Crystal record: Ca2Ni5Zn5 (P-3m1)

The starting structure is that of CaCu5 (P6/mmm), with Cu replaced by equal parts of Ni and Zn in one ordered arrangement.

How was it computed?
The geometry is from PBEsol (420 eV cutoff) under symmetry constraints. Values from the machine-learned potential MACE-MPA-0 follow a separate relaxation.

Computing times, on virtual CPUs of a shared Intel Xeon (Granite Rapids) server
Method | k-points | One run
PBEsol | 7×7×4 | 49 s on 1 CPU
r2SCAN | 7×7×4 | 1.9 min on 1 CPU
MACE-MPA-0 | n/a | under 1 s on 1 CPU
One run is the wall time to compute the 12-atom cell from scratch, at fixed geometry with those k-points, plus any analysis of its bands, orbitals and charges, which differs between methods.

The density of states is a broadened average over interpolated bands, and can be 20% or more from the value at the Fermi level itself. The properties listed below are for a state with no moment on Ni.

What does the calculation predict?
Formation energy (eV/atom): PBEsol gives −0.233, MACE-MPA-0 gives −0.234
Volume per atom (Å³): PBEsol gives 14.66, MACE-MPA-0 gives 15.43
Bulk modulus (GPa): MACE-MPA-0 gives 84
Density of states within 0.4 eV of E_F (states/eV per atom): PBEsol gives 0.61

It has no band gap in PBEsol, and the states at the Fermi level are mainly Ni d.

What is known of its stability?
At 0 K, MACE-MPA-0 finds no imaginary vibration in a supercell of 48 atoms.

Where are the atoms?
The crystal is trigonal (P-3m1). Its primitive cell in extended XYZ format, in Å:
12
Lattice="5.0171 0 0 -2.5086 4.3449 0 0 0 8.0677" pbc="T T T"
Ca 0 0 5.782
Ca 0 0 2.286
Ni 0 2.897 6.029
Ni 2.509 1.448 2.039
Ni 2.509 0 4.034
Ni 1.254 2.172 4.034
Ni -1.254 2.172 4.034
Zn 2.509 1.448 5.957
Zn 2.509 0 0
Zn 1.254 2.172 0
Zn -1.254 2.172 0
Zn 0 2.897 2.111